Orthorhombic VFe2NiP2 from first principles

The starting structure is that of Fe3NiP2 (Pmc21), with the Fe on one of its sites replaced by V.

VASP relaxed the atoms and the lattice in PBE, with PBE PAW potentials (P, V_pv, Fe_pv, Ni_pv), a 520 eV cutoff, Gaussian smearing of 0.1 eV and 8×5×2 k-points along the computed cell's own vectors. The spins are collinear and spin–orbit coupling is left out, so no moment has an orbital part. An atom's moment is the part within a sphere round it, so the atoms' moments needn't add up to the cell's. In a test, such moments on V to Ni lay typically 0.2 to 0.4 μB from measured ordered moments. In a test, a search of spin orders like the one below ended with antiparallel spins for three in four known antiferromagnets, and with parallel ones for seven in eight ferromagnets.

Computing times, on virtual CPUs of a shared Intel Xeon server
Method | k-points | Work | Runs | Total CPU time
PBE (VASP) | 8×5×2 | 1 cell of 24 atoms, relaxed | 11 | 11 h
A total includes any relaxation, mostly from another method's geometry, and further runs for band edges, spin states, other properties or references, whose cells and meshes can differ.

A machine-learned potential finds that the relaxed structure, once disturbed, distorts and gains about 21 meV per atom or more. The PBE formation energy is against the pure elements, each relaxed by the same method, and has no fitted corrections. In a test on known compounds, such values lay typically 0.05 eV per atom from measured enthalpies, and over 0.18 in one case of ten. It doesn't show whether the crystal is stable against other compounds.

Net spin moment of the 24-atom cell: PBE gives 0.00 μB
Formation energy: PBE gives −0.425 eV/atom
Volume: PBE gives 11.85 Å³ per atom

In PBE the state given has antiparallel spins that cancel, and no gap or one of under 0.1 eV. Its spins started with sizes of 3 μB on Fe. The cell was doubled to hold this order. The crystal was first relaxed from a start with parallel spins, and two other patterns of signs were then tried at that geometry. The lower lay 2 meV per atom of Fe below the first state, so it was relaxed in its turn and is the one given. The first had parallel spins, with a net moment of 14.27 μB for this cell. So small a difference leaves the true order open. The relaxation kept the symmetry of the atoms and their starting spins. Any distortions of under 0.02 Å were then averaged out.

The crystal is orthorhombic (Pmc21). Its 24-atom cell in extended XYZ format, in Å:
24
Lattice="-3.4042 0 0 0 0 -5.9966 0 -13.9306 0" pbc="T T T"
P -1.702 -9.493 -4.504
P -1.702 -11.403 -1.506
P 0 -7.704 -1.539
P 0 -13.192 -4.538
P -1.702 -2.528 -4.504
P -1.702 -4.438 -1.506
P 0 -0.739 -1.539
P 0 -6.227 -4.538
V -1.702 -11.739 -5.144
V -1.702 -9.157 -2.146
V -1.702 -4.774 -5.144
V -1.702 -2.192 -2.146
Fe 0 -9.89 -0.18
Fe 0 -11.006 -3.179
Fe 0 -12.642 -0.804
Fe 0 -8.254 -3.802
Fe 0 -2.924 -0.18
Fe 0 -4.041 -3.179
Fe 0 -5.677 -0.804
Fe 0 -1.289 -3.802
Ni -1.702 -7.59 -5.818
Ni -1.702 -13.306 -2.819
Ni -1.702 -0.625 -5.818
Ni -1.702 -6.341 -2.819

Spin moments in μB, in the same order of atoms:
PBE: 0.00 0.00 0.01 0.01 0.00 0.00 −0.01 −0.01 0.33 0.33 −0.33 −0.33 2.37 2.37 0.82 0.82 −2.38 −2.38 −0.82 −0.82 −0.05 −0.05 0.05 0.05